Crystal record: RbCdSbBr2Cl4 (C2)

This crystal was built from RbCdSbCl6 (P312) by replacing 33.3% of the Cl by Br in an ordered pattern.

How was it computed?
The geometry is from r2SCAN (VASP, 450 eV cutoff) under symmetry constraints. Single-point runs followed with the hybrid HSE06 (VASP). Values from PBEsol (VASP) follow a separate relaxation.

Computing times, on virtual CPUs of a shared Intel Xeon server
Method | k-points | One run
r2SCAN (VASP) | 4×4×3 | 3.7 min on 1 CPU
PBEsol (VASP) | 4×4×3 | 1.8 min on 1 CPU
rSCAN (VASP) | 4×4×3 | 5 min on 1 CPU
DD-r2SCANH (VASP) | 2×2×2 | 3.2 min on 2 CPUs
HSE06 (VASP) | 2×2×2 | 2.7 min on 2 CPUs
HSE06+BSE (VASP) | 4×4×4 | 35 min on 16 CPUs
One run is the wall time to compute the 9-atom cell from scratch, at fixed geometry with those k-points, plus any analysis of its bands, orbitals and charges, which differs between methods. One run of DD-r2SCANH (VASP) leaves out the run for its permittivity. The time of a method with +BSE in its name includes its semilocal bands and screening, but not the run whose gap it borrows.

Spin-orbit coupling is left out of the properties listed below, though the crystal holds Sb. The formation energy's elemental references include the Br2 molecule.

Where are the atoms?
The crystal is monoclinic (C2). Its primitive cell in fractional coordinates:
a, b, c = 6.924, 6.924, 7.306 Å; α, β, γ = 88.25°, 88.25°, 118.02°
Br 0.0264 0.3985 0.2614
Br 0.6015 0.9736 0.7386
Cl 0.6403 0.6452 0.2996
Cl 0.3827 0.021 0.298
Cl 0.3548 0.3597 0.7004
Cl 0.979 0.6173 0.702
Rb 0.0239 0.9761 0
Cd 0.327 0.673 0.5
Sb 0.6645 0.3355 0.5

What does the calculation predict?
Band gap (eV): r2SCAN gives 3.56, HSE06 gives 4.10, PBEsol gives 3.21
Formation energy (eV/atom): r2SCAN gives −1.345, PBEsol gives −1.196
Volume per atom (Å³): r2SCAN gives 34.30, PBEsol gives 33.70
Mean static permittivity: PBEsol gives 10.6
Bulk modulus (GPa): r2SCAN gives 14, PBEsol gives 13
Long-wavelength refractive index: PBEsol gives 1.84

In r2SCAN the gap is nearly direct; the valence edge is mainly Cl p, Br p and Sb s; the conduction edge is mainly Sb p and Cl p. The hybrid DD-r2SCANH in the program VASP disagrees on the band gap, giving 5.26 eV. Excitons were added by the Bethe-Salpeter equation (HSE06+BSE, in VASP), on PBEsol bands moved rigidly to the gap of HSE06. In tests, such excitons' binding energies lay up to 35% above those of published calculations. The ions are held still. In a polar crystal their screening weakens the real binding, at times severalfold if it is well under 1 eV. The equation's k-mesh and limited bands can put its refractive index 5% off, or 10% near the absorption edge. HSE06's gap is often 1 to 3 eV too narrow in a wide-gap crystal, and about 1 eV in a thin film, which puts the excitons too low by as much, and an index up to 15% too high. In HSE06+BSE, the lowest direct exciton's binding energy is 1.01 eV, the lowest bright exciton's energy is 3.13 eV and the mean refractive index at 589 nm is 2.16. The binding energy counts from the smallest direct gap, and that exciton is bright.

What is known of its stability?
At 0 K, PBEsol finds no imaginary vibration at the zone centre.